Computed properties of MnInAlS4 (Imma)

This crystal was derived from MnInGaS4 (Imma; itself made from MnIn2S4 by substitution) by replacing Ga by Al.

PBE: plane-wave DFT, gave the structure
r2SCAN0: hybrid DFT, at the PBE geometry
SevenNet-0: machine-learned potential, relaxed for itself

Computing times, on virtual CPUs of a shared Intel Xeon (Granite Rapids) server
Method | k-points | One run
PBE | 5×5×5 | 2.8 min on 2 CPUs
r2SCAN | 5×5×5 | 1.8 min on 4 CPUs
r2SCAN0 | 3×3×3 | 2.7 min on 8 CPUs
SevenNet-0 | n/a | under 1 s on 1 CPU
One run is the wall time to compute the 14-atom cell from scratch, at fixed geometry with those k-points, plus any analysis of its bands, orbitals and charges, which differs between methods.

The formation energy's elemental references include antiferromagnetic fcc Mn and the S8 molecule. Bulk MnInAlS4 was computed with parallel spins. At its relaxed geometry under PBE, the lower of two antiparallel starts ends about 25 meV per magnetic atom lower, so the moment, gap and stability given are not the ground state's.

The crystal is orthorhombic, Imma (No. 74), with a = 7.316 Å, b = 7.472 Å, c = 10.529 Å. Its sites are S 8i (0.247, 1/4, 0.0175), 8h (0, 0.026, 0.2498); Mn 4e (0, 1/4, 0.6270); Al 4c (1/4, 1/4, 1/4); In 4a (0, 0, 0). Mn has 4 S at 2.40 to 2.44 Å; Al has 6 S at 2.45 to 2.48 Å; In has 6 S at 2.61 to 2.64 Å.

Band gap (eV): PBE gives 0.67, r2SCAN0 gives 2.89
Formation energy (eV/atom): PBE gives −0.759, SevenNet-0 gives −0.773
Spin moment per atom (μB): PBE gives 0.71, r2SCAN0 gives 0.71
Volume per atom (Å³): PBE gives 20.56, SevenNet-0 gives 20.39
Bulk modulus (GPa): SevenNet-0 gives 75
Harmonic-mean electron mass (m_e): PBE gives 0.428

In PBE the valence edge is mainly S p and Mn d; the conduction edge is mainly In s and Mn d.

At 0 K, SevenNet-0 finds no imaginary vibration at the zone centre.